Relaxed structures: RuO2

The outermost plane of O on both faces of a (100) film of RuO2 was replaced by S or Se. The film has 12 atoms in its cell. They relaxed, at the in-plane lattice that an earlier step gave it.

A (100) film of RuO2, about 9 Å thick, relaxed in PBEsol (VASP):
12
Lattice="4.4662 0 0 0 3.0936 0 0 0 21.4309" pbc="T T F"
O 1.597 0 6.397
Ru 2.127 1.547 7.355
O 3.107 0 8.185
O 0.827 1.547 8.726
Ru 4.426 0 9.586
O 3.547 1.547 10.452
O 1.314 0 10.979
Ru 2.193 1.547 11.845
O 3.06 0 12.705
O 0.874 1.547 13.246
Ru 4.361 0 14.076
O 3.83 1.547 15.034

A (100) film of RuO2, about 9 Å thick, relaxed in LDA (SIESTA):
12
Lattice="4.4662 0 0 0 3.0936 0 0 0 21.4309" pbc="T T F"
O 1.581 0 6.463
Ru 2.133 1.547 7.401
O 3.102 0 8.22
O 0.824 1.547 8.758
Ru 4.431 0 9.603
O 3.56 1.547 10.458
O 1.327 0 10.973
Ru 2.198 1.547 11.828
O 3.057 0 12.673
O 0.869 1.547 13.211
Ru 4.367 0 14.03
O 3.814 1.547 14.968

A (100) film of RuO2, about 9 Å thick, with S for the outermost O, relaxed in PBEsol (VASP):
12
Lattice="4.4662 0 0 0 3.0936 0 0 0 21.6366" pbc="T T F"
S 1.98 0 5.811
Ru 2.067 1.547 7.449
O 3.018 0 8.308
O 0.741 1.547 8.804
Ru 4.35 0 9.683
O 3.476 1.547 10.564
O 1.243 0 11.073
Ru 2.117 1.547 11.954
O 2.974 0 12.833
O 0.785 1.547 13.328
Ru 4.3 0 14.188
S 4.213 1.547 15.825

A (100) film of RuO2, about 9 Å thick, with S for the outermost O, relaxed in LDA (SIESTA):
12
Lattice="4.4662 0 0 0 3.0936 0 0 0 21.6366" pbc="T T F"
S 1.943 0 5.86
Ru 2.077 1.547 7.498
O 3.019 0 8.343
O 0.735 1.547 8.825
Ru 4.36 0 9.702
O 3.498 1.547 10.574
O 1.265 0 11.063
Ru 2.127 1.547 11.935
O 2.968 0 12.812
O 0.785 1.547 13.293
Ru 4.31 0 14.139
S 4.176 1.547 15.777

A (100) film of RuO2, about 9 Å thick, with Se for the outermost O, relaxed in PBEsol (VASP):
12
Lattice="4.4662 0 0 0 3.0936 0 0 0 21.6366" pbc="T T F"
Se 1.97 0 5.634
Ru 2.072 1.547 7.472
O 3.018 0 8.29
O 0.744 1.547 8.815
Ru 4.352 0 9.687
O 3.475 1.547 10.559
O 1.242 0 11.078
Ru 2.119 1.547 11.95
O 2.977 0 12.821
O 0.785 1.547 13.347
Ru 4.306 0 14.164
Se 4.203 1.547 16.003

A (100) film of RuO2, about 9 Å thick, with Se for the outermost O, relaxed in LDA (SIESTA):
12
Lattice="4.4662 0 0 0 3.0936 0 0 0 21.6366" pbc="T T F"
Se 1.939 0 5.662
Ru 2.085 1.547 7.527
O 3.012 0 8.329
O 0.738 1.547 8.836
Ru 4.361 0 9.705
O 3.497 1.547 10.57
O 1.264 0 11.067
Ru 2.128 1.547 11.932
O 2.971 0 12.8
O 0.779 1.547 13.307
Ru 4.318 0 14.11
Se 4.172 1.547 15.974
